Relaxed structures: TaWSi4

One point defect at a time was put into TaWSi4: Si vacancy (next to 5 Si, 2 Ta and 3 W); Ta vacancy; B interstitial. The perfect cell has 36 atoms. Its lattice was held, and the atoms relaxed.

A neutral Si vacancy (next to 5 Si, 2 Ta and 3 W) in TaWSi4 (C2/m), 36-atom cell, relaxed in r2SCAN:
35
Lattice="6.2808 4.859 -0.0366 -6.2808 4.859 0.0366 -2.4858 0 8.2296" pbc="T T T"
Ta 1.259 3.239 1.022
Si 3.385 4.857 1.04
Ta 1.261 6.471 1.022
Si -0.855 1.622 1.054
Ta -5.02 4.867 1.059
Si -0.855 4.857 1.054
Si -2.895 6.48 1.077
Si -0.801 8.098 1.078
Si -2.937 3.239 1.164
W -2.438 1.569 3.104
Si -0.417 3.239 3.095
Si -6.681 4.818 3.149
W -2.438 4.91 3.104
Si 1.715 4.92 3.089
Si -4.566 6.417 3.125
Si -0.4 6.52 3.112
W -2.535 8.098 3.104
Si 2.049 6.55 5.026
W 0.022 1.625 5.143
Si -2.113 3.239 5.071
Si 2.083 3.239 5.094
Si -4.232 4.788 5.063
W 0.022 4.853 5.143
Si 4.208 4.86 5.095
Si -2.073 6.478 5.132
W -0.045 8.098 5.177
Si -1.643 1.627 7.166
Ta -3.748 3.239 7.213
Si 0.437 3.239 7.16
Si -5.858 4.857 7.201
Si -1.642 4.852 7.166
Ta 2.536 4.87 7.161
Ta -3.744 6.467 7.198
Si 0.423 6.481 7.165
Si -1.629 8.098 7.183

A neutral Si vacancy (next to 5 Si, 2 Ta and 3 W) in TaWSi4 (C2/m), 36-atom cell, relaxed in PBEsol:
35
Lattice="6.2744 4.8437 -0.0517 -6.2744 4.8437 0.0517 -2.5032 0 8.2309" pbc="T T T"
Ta 1.256 3.229 1.02
Si 3.378 4.843 1.027
Ta 1.257 6.453 1.021
Si -0.856 1.615 1.058
Ta -5.017 4.849 1.072
Si -0.856 4.844 1.058
Si -2.897 6.458 1.079
Si -0.809 8.073 1.073
Si -2.94 3.229 1.168
W -2.445 1.566 3.108
Si -0.421 3.229 3.094
W -2.445 4.892 3.108
Si 1.703 4.9 3.082
Si -4.571 6.402 3.133
Si -0.397 6.507 3.11
W -2.539 8.073 3.107
Si -6.671 4.795 3.162
Si 2.034 6.541 5.009
W 0.008 1.619 5.139
Si -2.118 3.229 5.081
Si 2.07 3.229 5.087
Si -4.241 4.761 5.06
W 0.008 4.839 5.139
Si 4.187 4.848 5.083
Si -2.087 6.454 5.135
W -0.06 8.073 5.174
Ta 2.514 4.857 7.148
Si -1.657 1.618 7.17
Ta -3.76 3.229 7.219
Si 0.418 3.229 7.158
Si -5.867 4.839 7.218
Si -1.657 4.84 7.17
Ta -3.76 6.445 7.2
Si 0.407 6.463 7.166
Si -1.648 8.073 7.184

A neutral Ta vacancy in TaWSi4 (C2/m), 36-atom cell, relaxed in r2SCAN:
35
Lattice="6.2808 4.859 -0.0366 -6.2808 4.859 0.0366 -2.4858 0 8.2296" pbc="T T T"
Si -0.895 1.721 0.962
Si -0.895 4.757 0.962
Ta -5.018 4.858 1.045
Si 3.394 4.854 1.046
Ta 1.262 6.479 1.009
Si -0.86 8.098 1.036
Si -2.934 3.239 1.099
Ta 1.282 3.239 1.059
Si -2.887 6.484 1.082
W -2.511 1.635 3.102
Si -4.583 3.239 3.117
Si -0.413 3.239 3.101
W -2.511 4.843 3.102
Si -6.706 4.872 3.119
Si 1.71 4.87 3.112
Si -4.571 6.467 3.148
Si -0.425 6.466 3.082
W -2.499 8.098 3.116
W 0.002 1.629 5.13
Si -2.023 3.239 5.126
Si 2.103 3.239 5.115
W 0.002 4.85 5.13
Si 4.22 4.858 5.104
Si -2.061 6.48 5.14
W 0.024 8.098 5.108
Si -4.166 4.778 5.236
Si 2.115 6.559 5.199
Si 0.45 6.494 7.14
Si -1.682 1.663 7.167
Si 0.435 3.239 7.17
Si -5.831 4.844 7.176
Si -1.682 4.816 7.167
Ta 2.538 4.861 7.165
Ta -3.743 6.476 7.201
Si -1.642 8.098 7.16

A neutral Ta vacancy in TaWSi4 (C2/m), 36-atom cell, relaxed in PBEsol:
35
Lattice="6.2744 4.8437 -0.0517 -6.2744 4.8437 0.0517 -2.5032 0 8.2309" pbc="T T T"
Si -0.896 1.716 0.96
Si -0.896 4.743 0.96
Si 3.385 4.839 1.031
Ta 1.256 6.455 1.006
Si -0.861 8.073 1.039
Si -2.94 3.229 1.095
Ta 1.278 3.229 1.057
Ta -5.018 4.846 1.058
Si -2.89 6.463 1.083
W -2.515 1.631 3.105
Si -4.59 3.229 3.123
Si -0.417 3.229 3.1
W -2.515 4.827 3.105
Si -6.706 4.859 3.129
Si 1.699 4.858 3.108
Si -0.432 6.443 3.077
W -2.505 8.073 3.118
Si -4.575 6.444 3.16
W -0.009 1.621 5.129
Si -2.035 3.229 5.127
Si 2.089 3.229 5.106
W -0.009 4.837 5.129
Si 4.201 4.842 5.091
Si -2.073 6.46 5.143
W 0.009 8.073 5.103
Si -4.167 4.758 5.247
Si 2.108 6.544 5.195
Si 0.441 6.484 7.145
Si -1.7 1.661 7.168
Si 0.417 3.229 7.169
Si -5.833 4.818 7.196
Si -1.7 4.798 7.168
Ta 2.517 4.842 7.154
Ta -3.757 6.46 7.205
Si -1.657 8.073 7.161

A neutral B interstitial in TaWSi4 (C2/m), 36-atom cell, relaxed in r2SCAN:
37
Lattice="6.2808 4.859 -0.0366 -6.2808 4.859 0.0366 -2.4858 0 8.2296" pbc="T T T"
B -2.526 4.859 0.488
Si -0.78 1.594 1.009
Ta 1.282 3.239 1
Ta -4.929 4.859 1.016
Si 3.399 4.859 1
Ta 1.282 6.479 1
Si -0.78 8.124 1.009
Si -2.899 2.984 1.074
Si -0.63 4.859 1.114
Si -2.899 6.734 1.074
W -2.468 1.608 3.102
Si -4.55 3.226 3.1
Si -0.4 3.236 3.081
Si -6.67 4.859 3.099
W -2.483 4.859 3.062
Si 1.743 4.859 3.084
Si -4.55 6.492 3.1
Si -0.4 6.483 3.081
W -2.468 8.11 3.102
W 0.035 1.633 5.077
Si -2.058 3.25 5.101
Si 2.111 3.232 5.1
Si -4.171 4.859 5.101
W 0.028 4.859 5.084
Si 4.22 4.859 5.076
Si -2.058 6.468 5.101
Si 2.111 6.486 5.1
W 0.035 8.085 5.077
Si -5.999 4.859 6.965
Si 0.447 3.254 7.117
Ta 2.561 4.859 7.142
Si 0.447 6.464 7.117
Si -1.652 1.65 7.159
Ta -3.753 3.272 7.204
Si -1.614 4.859 7.159
Ta -3.753 6.446 7.204
Si -1.652 8.068 7.159

A neutral B interstitial in TaWSi4 (C2/m), 36-atom cell, relaxed in PBEsol:
37
Lattice="6.2744 4.8437 -0.0517 -6.2744 4.8437 0.0517 -2.5032 0 8.2309" pbc="T T T"
B -2.523 4.844 0.495
Si -0.779 1.588 1.012
Ta 1.278 3.229 0.996
Ta -4.923 4.844 1.026
Si 3.393 4.844 0.989
Ta 1.278 6.459 0.996
Si -0.779 8.1 1.012
Si -2.897 2.972 1.077
Si -0.633 4.844 1.12
Si -2.897 6.715 1.077
W -2.471 1.602 3.107
Si -4.553 3.217 3.108
Si -0.405 3.223 3.078
Si -6.667 4.844 3.112
W -2.487 4.844 3.063
Si 1.732 4.844 3.078
Si -4.553 6.47 3.108
Si -0.405 6.464 3.078
W -2.471 8.086 3.107
W 0.022 1.629 5.073
Si -2.071 3.241 5.105
Si 2.098 3.221 5.092
Si -4.177 4.844 5.109
W 0.015 4.844 5.08
Si 4.202 4.844 5.065
Si -2.071 6.447 5.105
Si 2.098 6.466 5.092
W 0.022 8.058 5.073
Si -6.013 4.844 6.979
Si 0.427 3.245 7.112
Ta 2.541 4.844 7.131
Si 0.427 6.443 7.112
Si -1.668 1.648 7.158
Ta -3.769 3.263 7.211
Si -1.632 4.844 7.158
Ta -3.769 6.424 7.211
Si -1.668 8.04 7.158
